Magnetic moments of Ba2Mn2O5 (Ima2)

The starting structure is Materials Project mp-1099904.

VASP relaxed the atoms and the lattice in PBE+U, with PBE PAW potentials (O, Mn_pv, Ba_sv_GW), a 520 eV cutoff, Gaussian smearing of 0.05 eV, U = 3.9 eV on Mn d and 4×4×4 k-points along the computed cell's own vectors. r2SCAN was run once at that geometry, with no U, from the same starting spins. The spins are collinear and spin–orbit coupling is left out, so no moment has an orbital part. An atom's moment is the part within a sphere round it, so the atoms' moments needn't add up to the cell's. In a test, such moments on V to Ni lay typically 0.2 to 0.4 μB from measured ordered moments. In a test, a search of spin orders like the one below ended with antiparallel spins for three in four known antiferromagnets, and with parallel ones for seven in eight ferromagnets.

Computing times, on virtual CPUs of a shared server
Method | k-points | Work | Runs | Total CPU time
PBE+U (VASP) | 4×4×4 | 1 cell of 18 atoms, relaxed | 7 | 3.1 h
r2SCAN (VASP) | 4×4×4 | 1 cell of 18 atoms, fixed geometry | 1 | 42 min
A total includes any relaxation, mostly from another method's geometry, and further runs for band edges, spin states, other properties or references, whose cells and meshes can differ.

In a metal, r2SCAN tends to overstate moments. The PBE+U formation energy is against the pure elements, each relaxed by the same method but with no U on Mn. It includes the fitted corrections of Wang et al. (2021) that the Materials Project uses: −0.687 eV for each O and −1.668 eV for each Mn. In a test on known compounds, such values lay typically 0.05 eV per atom from measured enthalpies, and over 0.18 in one case of ten. It doesn't show whether the crystal is stable against other compounds.

The crystal is orthorhombic, Ima2 (No. 46), with a = 16.731 Å, b = 5.778 Å, c = 5.777 Å. These and the sites are of the conventional cell, and the computed one has 18 atoms.

Element | Site | Position | Spin moment in PBE+U (μB) | Spin moment in r2SCAN (μB)
O | 8c | 0.5031, 0.2482, 0.2513 | −0.06 | 0.01
O | 8c | 0.1420, 0.4717, 0.4908 | −0.04 | 0.03
O | 4b | 3/4, 0.1580, 0.3322 | −0.04 | 0.02
Mn | 4a | 0, 0, 0.9991 | 4.11 | 3.93
Mn | 4b | 3/4, 0.0591, 0.0223 | 3.80 | 3.59
Ba | 8c | 0.1120, 0.0034, 0.4991 | 0.00 | 0.00

Net spin moment of the 18-atom cell: PBE+U gives 16.00 μB, r2SCAN gives 16.00 μB
Formation energy: PBE+U gives −2.492 eV/atom
Volume: PBE+U gives 15.51 Å³ per atom

In PBE+U the state given has parallel spins, and no gap or one of under 0.1 eV. Its spins started with sizes of 5 μB on Mn. The crystal was first relaxed from a start with parallel spins, and two other patterns of signs were then tried at that geometry. The first state is the one given. The nearest other had antiparallel spins that don't cancel, with a net moment of 0.57 μB for this cell, and lay 31 meV per atom of Mn above it. An order that wasn't tried may lie lower. The relaxation kept the symmetry of the atoms and their starting spins. Any distortions of under 0.02 Å were then averaged out.